Monoclinic NbWGe4 from first principles

The starting structure is that of WSi2 (I4/mmm), with Si replaced by Ge and half of the W replaced by Nb in one ordered arrangement.

We optimised the atoms and lattice with plane-wave PBEsol in GPAW, keeping the symmetry. For comparison we relaxed it with the machine-learned potential MACE-MPA-0.

Computing times, on virtual CPUs of a shared Intel Xeon server
Method | k-points | One run
PBEsol (GPAW) | 12×12×6 | 2.8 min on 4 CPUs
SCAN (GPAW) | 12×12×6 | 6.3 min on 8 CPUs
MACE-MPA-0 | n/a | under 1 s on 1 CPU
One run is the wall time to compute the 6-atom cell from scratch, at fixed geometry with those k-points, plus any analysis of its bands, orbitals and charges, which differs between methods.

The density of states is a broadened average over interpolated bands, and can be 20% or more from the value at the Fermi level itself.

The crystal is monoclinic (C2/m). Its primitive cell in extended XYZ format, in Å:
6
Lattice="4.4788 -1.6663 0.0462 4.4788 1.6663 0.0462 -2.535 0 6.1634" pbc="T T T"
Ge 3.822 0 5.201
Ge 1.312 0 4.171
Ge 5.11 0 2.085
Ge 2.601 0 1.055
Nb -1.268 0 3.082
W 0 0 0

Formation energy (eV/atom): PBEsol gives −0.231, MACE-MPA-0 gives −0.127
Volume per atom (Å³): PBEsol gives 15.40, MACE-MPA-0 gives 16.00
Bulk modulus (GPa): MACE-MPA-0 gives 158
Density of states at E_F (states/eV per atom): PBEsol gives 0.29

It has no band gap in PBEsol, and the states at the Fermi level are mainly Nb d and W d.

At 0 K, MACE-MPA-0 finds no imaginary vibration in a supercell of 48 atoms.